Trigonal NbPtSTe3 from first principles

The starting structure is that of PtTe2 (P-3m1), with 1/2 of the Pt replaced by Nb and 1/4 of the Te replaced by S in one ordered arrangement.

Our DFT code relaxed the cell in r2SCAN+rVV10, with our DFT code's soft PAW datasets, plane waves to 500 eV, Gaussian smearing of 0.1 eV. That geometry also served for the hybrid HSE06 (our DFT code) and RPA@r2SCAN (VASP). A copy was also relaxed with rVV10 (our DFT code).

Computing times, on virtual CPUs of a shared AMD EPYC server
Method | k-points | One run
r2SCAN+rVV10 (our DFT code) | 12×12×3 | 80 s on 1 CPU
r2SCAN+rVV10 (VASP) | 12×12×3 | not given
rVV10 (our DFT code) | 12×12×3 | 46 s on 1 CPU
r2SCAN+SOC (VASP) | 12×12×3 | not given
HSE06 (our DFT code) | 10×10×3 | 1.9 min on 6 CPUs
HISS (our DFT code) | 10×10×3 | 2 min on 6 CPUs
RPA@r2SCAN (VASP) | n/a | not given
PBEsol+DMFT (w2dynamics) | 10×10×4 | not given
One run is the wall time to compute the 6-atom cell from scratch, at fixed geometry with those k-points, plus any analysis of its bands, orbitals and charges, which differs between methods. The RPA's time for a cell covers about twenty starts of its program, on the primitive cell and several k-meshes, which count as one run. DMFT's k-points and times are for primitive cells, which can have fewer atoms, and one run covers its bands and all the iterations of its loop.

A machine-learned potential finds that this structure, once disturbed, distorts and gains at least 7 meV per atom. The formation energy's elemental references include the S8 molecule. The RPA's numerical error is about 5 meV per atom in a crystal with a clear gap and 15 in one without, or at times three times that, so it doesn't resolve smaller differences. HSE06 tends to make a metal's bands too wide and its moments too large, so a GGA is often nearer to measurement. The density of states is a broadened average over interpolated bands, and can be 20% or more from the value at the Fermi level itself.

The crystal is trigonal (P3m1). Its primitive cell in fractional coordinates:
a, b, c = 3.773, 3.773, 12.54 Å; α, β, γ = 90°, 90°, 120°
S 0 0 0.3696
Nb 0.3333 0.6667 0.4732
Te 0.6667 0.3333 0.1334
Te 0 0 0.8921
Te 0.6667 0.3333 0.619
Pt 0.3333 0.6667 0.0128

Property | r2SCAN+rVV10 | HSE06 | rVV10 | RPA@r2SCAN
Formation energy (eV/atom) | −0.551 | n/a | −0.441 | −0.522
Volume per atom (Å³) | 25.77 | n/a | 26.33 | n/a
Density of states at E_F (states/eV per atom) | 0.70 | 0.56 | 0.82 | n/a

It has no band gap in r2SCAN+rVV10, and the states at the Fermi level are mainly Nb d and Te p. It has none in HSE06 or HISS either. Dynamical mean-field theory (PBEsol+DMFT in w2dynamics; U = 3 eV and J = 0.48 eV on Nb d; a static U of 3 eV on S p and 2 eV on Te p) describes the paramagnet at 600 K. Such results depend on U and J, and some true Mott insulators stay metals. The paramagnet is a Fermi liquid. It has a mass enhancement of 1.2 and no large unscreened d moment.